Relaxed structures: BaFeCoP2

One point defect at a time was put into BaFeCoP2: Fe vacancy; Co vacancy; Fe-on-Co antisite. The perfect cell has 25 atoms. Its lattice was held, and the atoms relaxed.

BaFeCoP2 (I-4m2), relaxed in vdW-DF2 (VASP):
{"group": "I-4m2", "cell": {"a": 3.864, "c": 12.891}, "sites": [["Ba", "2a", 0, 0, 0], ["Co", "2c", 0, 0.5, 0.25], ["Fe", "2d", 0, 0.5, 0.75], ["P", "4e", 0, 0, 0.3411]]}

A neutral Fe vacancy in BaFeCoP2 (I-4m2), 25-atom cell, relaxed in r2SCAN (our DFT code):
{"group": "I-4", "cell": {"a": 8.363, "c": 12.593}, "sites": [["Ba", "2a", 0, 0, 0], ["Ba", "8g", 0.1013, 0.3009, 0.497], ["Co", "2d", 0, 0.5, 0.75], ["Co", "8g", 0.1008, 0.8043, 0.2498], ["Fe", "8g", 0.1028, 0.7994, 0.7496], ["P", "4e", 0, 0, 0.3416], ["P", "8g", 0.0975, 0.3, 0.8412], ["P", "8g", 0.099, 0.3033, 0.1687]]}

A neutral Fe vacancy in BaFeCoP2 (I-4m2), 25-atom cell, relaxed in PBEsol (our DFT code):
{"group": "I-4", "cell": {"a": 8.305, "c": 12.379}, "sites": [["Ba", "2a", 0, 0, 0], ["Ba", "8g", 0.1013, 0.3004, 0.4974], ["Co", "2d", 0, 0.5, 0.75], ["Co", "8g", 0.1011, 0.8051, 0.2492], ["Fe", "8g", 0.1038, 0.7996, 0.7501], ["P", "4e", 0, 0, 0.3431], ["P", "8g", 0.097, 0.3004, 0.8438], ["P", "8g", 0.0976, 0.307, 0.1679]]}

A neutral Fe vacancy in BaFeCoP2 (I-4m2), 25-atom cell, relaxed in vdW-DF2 (VASP):
{"group": "I-4", "cell": {"a": 8.641, "c": 12.891}, "sites": [["Ba", "2a", 0, 0, 0], ["Ba", "8g", 0.0999, 0.3016, 0.496], ["Co", "2d", 0, 0.5, 0.75], ["Co", "8g", 0.1004, 0.8033, 0.2498], ["Fe", "8g", 0.1026, 0.7993, 0.7505], ["P", "4e", 0, 0, 0.3418], ["P", "8g", 0.0984, 0.3, 0.8422], ["P", "8g", 0.1007, 0.3001, 0.1653]]}

A neutral Co vacancy in BaFeCoP2 (I-4m2), 25-atom cell, relaxed in r2SCAN (our DFT code):
{"group": "I-4", "cell": {"a": 8.363, "c": 12.593}, "sites": [["Ba", "2b", 0, 0, 0.5], ["Ba", "8g", 0.1018, 0.3, 0.002], ["Co", "8g", 0.1045, 0.7994, 0.7506], ["Fe", "2d", 0, 0.5, 0.75], ["Fe", "8g", 0.1005, 0.8051, 0.2503], ["P", "4e", 0, 0, 0.1588], ["P", "8g", 0.0964, 0.2995, 0.6593], ["P", "8g", 0.0969, 0.3084, 0.3298]]}

A neutral Co vacancy in BaFeCoP2 (I-4m2), 25-atom cell, relaxed in PBEsol (our DFT code):
{"group": "I-4", "cell": {"a": 8.305, "c": 12.379}, "sites": [["Ba", "2a", 0, 0, 0], ["Ba", "8g", 0.1022, 0.2995, 0.5019], ["Co", "8g", 0.1055, 0.7994, 0.2502], ["Fe", "2c", 0, 0.5, 0.25], ["Fe", "8g", 0.1006, 0.8058, 0.7509], ["P", "4e", 0, 0, 0.343], ["P", "8g", 0.0955, 0.3124, 0.8305], ["P", "8g", 0.0958, 0.2998, 0.1569]]}

A neutral Co vacancy in BaFeCoP2 (I-4m2), 25-atom cell, relaxed in vdW-DF2 (VASP):
{"group": "I-4", "cell": {"a": 8.641, "c": 12.891}, "sites": [["Ba", "2a", 0, 0, 0], ["Ba", "8g", 0.1006, 0.301, 0.5028], ["Co", "8g", 0.1044, 0.7993, 0.2498], ["Fe", "2c", 0, 0.5, 0.25], ["Fe", "8g", 0.1, 0.8039, 0.7503], ["P", "4e", 0, 0, 0.3417], ["P", "8g", 0.0972, 0.2993, 0.1585], ["P", "8g", 0.0983, 0.3056, 0.8332]]}

A neutral Fe-on-Co antisite in BaFeCoP2 (I-4m2), 25-atom cell, relaxed in r2SCAN (our DFT code):
{"group": "I-4", "cell": {"a": 8.363, "c": 12.593}, "sites": [["Ba", "2a", 0, 0, 0], ["Ba", "8g", 0.1, 0.2998, 0.4996], ["Co", "8g", 0.1006, 0.7996, 0.2502], ["Fe", "2c", 0, 0.5, 0.25], ["Fe", "2d", 0, 0.5, 0.75], ["Fe", "8g", 0.1, 0.8014, 0.7502], ["P", "4e", 0, 0, 0.3395], ["P", "8g", 0.0994, 0.302, 0.8393], ["P", "8g", 0.0995, 0.2996, 0.1604]]}

A neutral Fe-on-Co antisite in BaFeCoP2 (I-4m2), 25-atom cell, relaxed in PBEsol (our DFT code):
{"group": "I-4", "cell": {"a": 8.305, "c": 12.379}, "sites": [["Ba", "2a", 0, 0, 0], ["Ba", "8g", 0.1001, 0.2999, 0.4997], ["Co", "8g", 0.1006, 0.7995, 0.2503], ["Fe", "2c", 0, 0.5, 0.25], ["Fe", "2d", 0, 0.5, 0.75], ["Fe", "8g", 0.1, 0.8013, 0.7502], ["P", "4e", 0, 0, 0.3419], ["P", "8g", 0.0994, 0.2997, 0.1581], ["P", "8g", 0.0996, 0.3018, 0.8415]]}

A neutral Fe-on-Co antisite in BaFeCoP2 (I-4m2), 25-atom cell, relaxed in vdW-DF2 (VASP):
{"group": "I-4", "cell": {"a": 8.641, "c": 12.891}, "sites": [["Ba", "2a", 0, 0, 0], ["Ba", "8g", 0.1002, 0.2998, 0.4995], ["Co", "8g", 0.1007, 0.7996, 0.2503], ["Fe", "2c", 0, 0.5, 0.25], ["Fe", "2d", 0, 0.5, 0.75], ["Fe", "8g", 0.1, 0.8013, 0.7502], ["P", "4e", 0, 0, 0.3406], ["P", "8g", 0.0993, 0.3024, 0.8405], ["P", "8g", 0.0994, 0.2995, 0.1594]]}
